Computed properties of CdHg3S3Te (Pmn21)

CdHg3S3Te was modelled from Hg4S3Te (Pmn21) by replacing 25% of the Hg by Cd in an ordered pattern.

The geometry is from r2SCAN (our DFT code, 500 eV cutoff) under symmetry constraints. Single-point runs followed with the hybrid HSE06 (VASP). Values from PBEsol (our DFT code) follow a separate relaxation.

Computing times, on virtual CPUs of a shared AMD EPYC server
Method | k-points | One run
r2SCAN (our DFT code) | 3×4×4 | 72 s on 2 CPUs
PBEsol (our DFT code) | 3×4×4 | 1.8 min on 1 CPU
HSE06 (VASP) | 2×2×2 | not given
HISS (our DFT code) | 2×3×3 | 94 s on 2 CPUs
One run is the wall time to compute the 16-atom cell from scratch, at fixed geometry with those k-points, plus any analysis of its bands, orbitals and charges, which differs between methods. Semilocal runs correct the energies, forces and stresses of HISS (our DFT code) for a coarse k-mesh, and a single run's time leaves them out.

Spin-orbit coupling is left out of the properties listed below, though the crystal holds Hg and Te. The formation energy's elemental references include the S8 molecule.

Property | Method and value
Band gap (eV) | r2SCAN gives 0.15, HSE06 gives 0.68, PBEsol gives 0.00
Formation energy (eV/atom) | r2SCAN gives −0.338, PBEsol gives −0.267
Volume per atom (Å³) | r2SCAN gives 28.03, PBEsol gives 27.27
Bulk modulus (GPa) | PBEsol gives 54
Shear modulus (GPa) | PBEsol gives 15
Debye temperature from elasticity (K) | PBEsol gives 160

The r2SCAN gap is so narrow that the bands may be crossed or inverted. The hybrid HISS in our DFT code disagrees on the band gap, giving 1.09 eV. The force field Stillinger-Weber disagrees on the Debye temperature from elasticity, giving 203 K.

At 0 K, r2SCAN finds no imaginary vibration at the zone centre.

The crystal is orthorhombic, Pmn21 (No. 31), with a = 8.575 Å, b = 7.444 Å, c = 7.027 Å. Its sites are S 2a (0, 0.179, 0.897), 4b (0.252, 0.334, 0.403); Te 2a (0, 0.841, 0.402); Hg 2a (0, 0.847, 0.000), 4b (0.238, 0.344, 0.037); Cd 2a (0, 0.200, 0.535). Cd has 3 S at 2.55 to 2.56 and 1 Te at 2.83 Å; Hg has 3 S at 2.57 to 2.61 and 1 Te at 2.81 to 2.82 Å.